Relaxed structures: TiVFeCo

In TiVFeCo, one Ti atom in 8 was replaced by Sc, Zr or Nb. All runs used one cell of 32 atoms, in which the atoms and the lattice relaxed.

TiVFeCo (F-43m), spin-polarized, relaxed in r2SCAN+rVV10:
{"group": "F-43m", "cell": {"a": 5.847}, "sites": [["Co", "4c", 0.25, 0.25, 0.25], ["Fe", "4d", 0.25, 0.25, 0.75], ["Ti", "4a", 0, 0, 0], ["V", "4b", 0, 0, 0.5]]}

Sc substituting for Ti in TiVFeCo (F-43m), 1 in 8, spin-polarized, relaxed in r2SCAN (doubtful):
{"group": "F-43m", "cell": {"a": 11.789}, "sites": [["Co", "16e", 0.1243, 0.1243, 0.3757], ["Co", "16e", 0.1276, 0.1276, 0.8724], ["Fe", "16e", 0.1242, 0.1242, 0.6242], ["Fe", "16e", 0.1285, 0.1285, 0.1285], ["Sc", "4a", 0, 0, 0], ["Ti", "4b", 0, 0, 0.5], ["Ti", "24g", 0, 0.25, 0.25], ["V", "4c", 0.25, 0.25, 0.25], ["V", "4d", 0.25, 0.25, 0.75], ["V", "24f", 0, 0, 0.2516]]}

Sc substituting for Ti in TiVFeCo (F-43m), 1 in 8, spin-polarized, relaxed in PBEsol:
{"group": "F-43m", "cell": {"a": 11.58}, "sites": [["Co", "16e", 0.1248, 0.1248, 0.3752], ["Co", "16e", 0.1277, 0.1277, 0.8723], ["Fe", "16e", 0.1246, 0.1246, 0.6246], ["Fe", "16e", 0.1282, 0.1282, 0.1282], ["Sc", "4a", 0, 0, 0], ["Ti", "4b", 0, 0, 0.5], ["Ti", "24g", 0.0001, 0.25, 0.25], ["V", "4c", 0.25, 0.25, 0.25], ["V", "4d", 0.25, 0.25, 0.75], ["V", "24f", 0, 0, 0.252]]}

Sc substituting for Ti in TiVFeCo (F-43m), 1 in 8, spin-polarized, relaxed in r2SCAN+rVV10 (doubtful):
{"group": "F-43m", "cell": {"a": 11.743}, "sites": [["Co", "16e", 0.1243, 0.1243, 0.3757], ["Co", "16e", 0.1275, 0.1275, 0.8725], ["Fe", "16e", 0.1242, 0.1242, 0.6242], ["Fe", "16e", 0.1284, 0.1284, 0.1284], ["Sc", "4a", 0, 0, 0], ["Ti", "4b", 0, 0, 0.5], ["Ti", "24g", 0, 0.25, 0.25], ["V", "4c", 0.25, 0.25, 0.25], ["V", "4d", 0.25, 0.25, 0.75], ["V", "24f", 0, 0, 0.2515]]}

Zr substituting for Ti in TiVFeCo (F-43m), 1 in 8, spin-polarized, relaxed in r2SCAN (doubtful):
{"group": "F-43m", "cell": {"a": 11.8}, "sites": [["Co", "16e", 0.1245, 0.1245, 0.3755], ["Co", "16e", 0.1282, 0.1282, 0.8718], ["Fe", "16e", 0.1244, 0.1244, 0.6244], ["Fe", "16e", 0.1288, 0.1288, 0.1288], ["Ti", "4b", 0, 0, 0.5], ["Ti", "24g", 0.0001, 0.25, 0.75], ["V", "4c", 0.25, 0.25, 0.25], ["V", "4d", 0.25, 0.25, 0.75], ["V", "24f", 0, 0, 0.2536], ["Zr", "4a", 0, 0, 0]]}

Zr substituting for Ti in TiVFeCo (F-43m), 1 in 8, spin-polarized, relaxed in PBEsol:
{"group": "F-43m", "cell": {"a": 11.607}, "sites": [["Co", "16e", 0.1252, 0.1252, 0.3748], ["Co", "16e", 0.1289, 0.1289, 0.8711], ["Fe", "16e", 0.1247, 0.1247, 0.6247], ["Fe", "16e", 0.1289, 0.1289, 0.1289], ["Ti", "4b", 0, 0, 0.5], ["Ti", "24g", 0.0001, 0.25, 0.25], ["V", "4c", 0.25, 0.25, 0.25], ["V", "4d", 0.25, 0.25, 0.75], ["V", "24f", 0, 0, 0.2537], ["Zr", "4a", 0, 0, 0]]}

Zr substituting for Ti in TiVFeCo (F-43m), 1 in 8, spin-polarized, relaxed in r2SCAN+rVV10 (doubtful):
{"group": "F-43m", "cell": {"a": 11.756}, "sites": [["Co", "16e", 0.1246, 0.1246, 0.3754], ["Co", "16e", 0.1282, 0.1282, 0.8718], ["Fe", "16e", 0.1244, 0.1244, 0.6244], ["Fe", "16e", 0.1288, 0.1288, 0.1288], ["Ti", "4b", 0, 0, 0.5], ["Ti", "24g", 0.0001, 0.25, 0.75], ["V", "4c", 0.25, 0.25, 0.25], ["V", "4d", 0.25, 0.25, 0.75], ["V", "24f", 0, 0, 0.2535], ["Zr", "4a", 0, 0, 0]]}

Nb substituting for Ti in TiVFeCo (F-43m), 1 in 8, spin-polarized, relaxed in r2SCAN (doubtful):
{"group": "F-43m", "cell": {"a": 11.758}, "sites": [["Co", "16e", 0.1248, 0.1248, 0.3752], ["Co", "16e", 0.1269, 0.1269, 0.8731], ["Fe", "16e", 0.1251, 0.1251, 0.6251], ["Fe", "16e", 0.1277, 0.1277, 0.1277], ["Nb", "4a", 0, 0, 0], ["Ti", "4b", 0, 0, 0.5], ["Ti", "24g", 0, 0.25, 0.75], ["V", "4c", 0.25, 0.25, 0.25], ["V", "4d", 0.25, 0.25, 0.75], ["V", "24f", 0, 0, 0.2506]]}

Nb substituting for Ti in TiVFeCo (F-43m), 1 in 8, spin-polarized, relaxed in PBEsol:
{"group": "F-43m", "cell": {"a": 11.58}, "sites": [["Co", "16e", 0.1253, 0.1253, 0.3747], ["Co", "16e", 0.1273, 0.1273, 0.8727], ["Fe", "16e", 0.125, 0.125, 0.625], ["Fe", "16e", 0.127, 0.127, 0.127], ["Nb", "4a", 0, 0, 0], ["Ti", "4b", 0, 0, 0.5], ["Ti", "24g", 0.0001, 0.25, 0.25], ["V", "4c", 0.25, 0.25, 0.25], ["V", "4d", 0.25, 0.25, 0.75], ["V", "24f", 0, 0, 0.2511]]}

Nb substituting for Ti in TiVFeCo (F-43m), 1 in 8, spin-polarized, relaxed in r2SCAN+rVV10 (doubtful):
{"group": "F-43m", "cell": {"a": 11.719}, "sites": [["Co", "16e", 0.1249, 0.1249, 0.3751], ["Co", "16e", 0.127, 0.127, 0.873], ["Fe", "16e", 0.1252, 0.1252, 0.6252], ["Fe", "16e", 0.1277, 0.1277, 0.1277], ["Nb", "4a", 0, 0, 0], ["Ti", "4b", 0, 0, 0.5], ["Ti", "24g", 0, 0.25, 0.25], ["V", "4c", 0.25, 0.25, 0.25], ["V", "4d", 0.25, 0.25, 0.75], ["V", "24f", 0, 0, 0.2507]]}
